Magnetic moments of CaCo3Mn4O12 (Im-3)

The starting structure is that of EuCu3Mn4O12 (Im-3), with Cu replaced by Co, and Eu replaced by Ca.

VASP relaxed the atoms and the lattice in PBE+U, with PBE PAW potentials (O, Ca_pv, Mn_pv, Co), a 520 eV cutoff, Gaussian smearing of 0.05 eV, U = 3.9 eV on Mn d, U = 3.32 eV on Co d and 4×4×4 k-points along the computed cell's own vectors. r2SCAN was run once at that geometry, with no U, from the same starting spins. The spins are collinear and spin–orbit coupling is left out, so no moment has an orbital part. An atom's moment is the part within a sphere round it, so the atoms' moments needn't add up to the cell's. In a test, such moments on V to Ni lay typically 0.2 to 0.4 μB from measured ordered moments. In a test, a search of spin orders like the one below ended with antiparallel spins for three in four known antiferromagnets, and with parallel ones for seven in eight ferromagnets.

Computing times, on virtual CPUs of a shared Intel Xeon server
Method | k-points | Work | Runs | Total CPU time
PBE+U (VASP) | 4×4×4 | 1 cell of 20 atoms, relaxed | 13 | 13 h
r2SCAN (VASP) | 4×4×4 | 1 cell of 20 atoms, fixed geometry | 1 | 25 min
A total includes any relaxation, mostly from another method's geometry, and further runs for band edges, spin states, other properties or references, whose cells and meshes can differ.

In a metal, r2SCAN tends to overstate moments. The PBE+U formation energy is against the pure elements, each relaxed by the same method but with no U on Mn or Co. It includes the fitted corrections of Wang et al. (2021) that the Materials Project uses: −0.687 eV for each O, −1.668 eV for each Mn and −1.638 eV for each Co. In a test on known compounds, such values lay typically 0.05 eV per atom from measured enthalpies, and over 0.18 in one case of ten. It doesn't show whether the crystal is stable against other compounds.

The crystal is cubic (Im-3). Its 20-atom cell in JSON:
{"lattice_angstrom": [[-3.7078, 3.7078, 3.7078], [3.7078, -3.7078, 3.7078], [3.7078, 3.7078, -3.7078]], "species": ["O", "O", "O", "O", "O", "O", "O", "O", "O", "O", "O", "O", "Ca", "Mn", "Mn", "Mn", "Mn", "Co", "Co", "Co"], "fractional": [[0.6908, 0.8658, 0.175], [0.3092, 0.1342, 0.825], [0.175, 0.3092, 0.4843], [0.175, 0.6908, 0.8658], [0.6908, 0.5157, 0.825], [0.3092, 0.4843, 0.175], [0.4843, 0.175, 0.3092], [0.825, 0.6908, 0.5157], [0.8658, 0.175, 0.6908], [0.825, 0.3092, 0.1342], [0.5157, 0.825, 0.6908], [0.1342, 0.825, 0.3092], [0.0, 0.0, 0.0], [0.0, 0.5, 0.0], [0.0, 0.0, 0.5], [0.5, 0.5, 0.5], [0.5, 0.0, 0.0], [0.0, 0.5, 0.5], [0.5, 0.0, 0.5], [0.5, 0.5, 0.0]]}

Spin moments in μB, in the same order of atoms:
PBE+U: −0.09 −0.09 −0.09 −0.09 −0.09 −0.09 −0.09 −0.09 −0.09 −0.09 −0.09 −0.09 0.01 3.72 3.72 3.72 3.72 2.26 2.26 2.26
r2SCAN: 0.00 0.00 0.00 0.00 0.00 0.00 0.00 0.00 0.00 0.00 0.00 0.00 0.01 3.47 3.47 3.47 3.47 2.21 2.21 2.21

Net spin moment of the 20-atom cell: PBE+U gives 21.00 μB, r2SCAN gives 21.01 μB
Formation energy: PBE+U gives −1.835 eV/atom
Volume: PBE+U gives 10.19 Å³ per atom

In PBE+U the state given has parallel spins, and no gap or one of under 0.1 eV. Its spins started with sizes of 5 μB on Mn and 0.6 μB on Co. The crystal was first relaxed from a start with parallel spins, and two other patterns of signs were then tried at that geometry. The first state is the one given. The nearest other had antiparallel spins that don't cancel, with a net moment of 7.67 μB for this cell, and lay 61 meV per atom of Co or Mn above it. An order that wasn't tried may lie lower. The relaxation kept the symmetry of the atoms and their starting spins. Any distortions of under 0.02 Å were then averaged out.